Relaxed structures: ZnS

Biaxial strain was applied to ZnS in the (001) plane. Positive strain is tensile. The atoms and the rest of the lattice relaxed, so that the only stress is the imposed one.

ZnS (F-43m), -1% biaxial strain in the (001) plane, relaxed in PBE (VASP):
{"group": "I-4m2", "cell": {"a": 3.814, "c": 5.51}, "sites": [["S", "2d", 0, 0.5, 0.75], ["Zn", "2a", 0, 0, 0]]}

ZnS (F-43m), -2% biaxial strain in the (001) plane, relaxed in PBE (VASP):
{"group": "I-4m2", "cell": {"a": 3.775, "c": 5.572}, "sites": [["S", "2d", 0, 0.5, 0.75], ["Zn", "2a", 0, 0, 0]]}

ZnS (F-43m), -3% biaxial strain in the (001) plane, relaxed in PBE (VASP):
{"group": "I-4m2", "cell": {"a": 3.737, "c": 5.633}, "sites": [["S", "2d", 0, 0.5, 0.75], ["Zn", "2a", 0, 0, 0]]}

ZnS (F-43m), -3% biaxial strain in the (001) plane, other dimensions held, relaxed in PBEsol (Quantum ESPRESSO) (doubtful):
{"group": "I-4m2", "cell": {"a": 3.67, "c": 5.351}, "sites": [["S", "2d", 0, 0.5, 0.75], ["Zn", "2a", 0, 0, 0]]}

ZnS (F-43m), -3% biaxial strain in the (001) plane, other dimensions held, relaxed in PBE (VASP):
{"group": "I-4m2", "cell": {"a": 3.737, "c": 5.448}, "sites": [["S", "2d", 0, 0.5, 0.75], ["Zn", "2a", 0, 0, 0]]}
